NaCoV2O6 (C2/m)

The starting structure is that of LiCo3O6 (C2/m), with the Co on one of its sites replaced by V, and Li replaced by Na.

Method
VASP relaxed the atoms and the lattice in PBE+U, with PBE PAW potentials (O, Na_pv, V_pv, Co), a 520 eV cutoff, Gaussian smearing of 0.05 eV, U = 3.25 eV on V d, U = 3.32 eV on Co d and 6×6×4 k-points along the computed cell's own vectors. r2SCAN was run once at that geometry, with no U, from the same starting spins. The spins are collinear and spin–orbit coupling is left out, so no moment has an orbital part. An atom's moment is the part within a sphere round it, so the atoms' moments needn't add up to the cell's. In a test, such moments on V to Ni lay typically 0.2 to 0.4 μB from measured ordered moments. In a test, a search of spin orders like the one below ended with antiparallel spins for three in four known antiferromagnets, and with parallel ones for seven in eight ferromagnets.

Computing times, on virtual CPUs of a shared server
Method | k-points | Work | Runs | Total CPU time
PBE+U (VASP) | 6×6×4 | 1 cell of 10 atoms, relaxed | 20 | 8.8 h
r2SCAN (VASP) | 6×6×4 | 1 cell of 10 atoms, fixed geometry | 1 | 39 min
A total includes any relaxation, mostly from another method's geometry, and further runs for band edges, spin states, other properties or references, whose cells and meshes can differ.

The PBE+U formation energy is against the pure elements, each relaxed by the same method but with no U on V or Co. It includes the fitted corrections of Wang et al. (2021) that the Materials Project uses: −0.687 eV for each O, −1.700 eV for each V and −1.638 eV for each Co. In a test on known compounds, such values lay typically 0.05 eV per atom from measured enthalpies, and over 0.18 in one case of ten. It doesn't show whether the crystal is stable against other compounds.

Results
Net spin moment of the 10-atom cell: PBE+U gives 2.00 μB, r2SCAN gives 2.00 μB
Formation energy: PBE+U gives −2.107 eV/atom
Volume: PBE+U gives 12.70 Å³ per atom

In PBE+U the state given has parallel spins, and a gap at the computed k-points. Its spins started with sizes of 3 μB on V and 0.6 μB on Co. The crystal was first relaxed from a start with parallel spins, and two other patterns of signs were then tried at that geometry. The first state is the one given. The nearest other had antiparallel spins that cancel, and lay within 1 meV per atom of V of it, above or below. So small a difference leaves the true order open. The same was done from high starting moments on Co, which ended 11 meV per atom higher, with up to 2.1 μB on Co. The relaxation kept the symmetry of the atoms and their starting spins. Any distortions of under 0.02 Å were then averaged out.

Structure
The crystal is monoclinic (C2/m). Its 10-atom cell in extended XYZ format, in Å:
10
Lattice="2.4692 -4.4599 -0.0535 2.4692 4.4599 -0.0535 -1.7475 0 5.8035" pbc="T T T"
O -0.004 1.441 3.878
O 3.195 -1.441 1.818
O 3.195 1.441 1.818
O -0.004 -1.441 3.878
O 0.763 0 1.834
O 2.428 0 3.863
Na 2.469 0 -0.053
V 1.595 1.471 2.848
V 1.595 -1.471 2.848
Co -0.874 0 2.902

Spin moments in μB, in the same order of atoms:
PBE+U: −0.04 −0.04 −0.04 −0.04 0.00 0.00 0.00 1.02 1.02 0.04
r2SCAN: −0.05 −0.05 −0.05 −0.05 0.01 0.01 0.00 1.01 1.01 0.05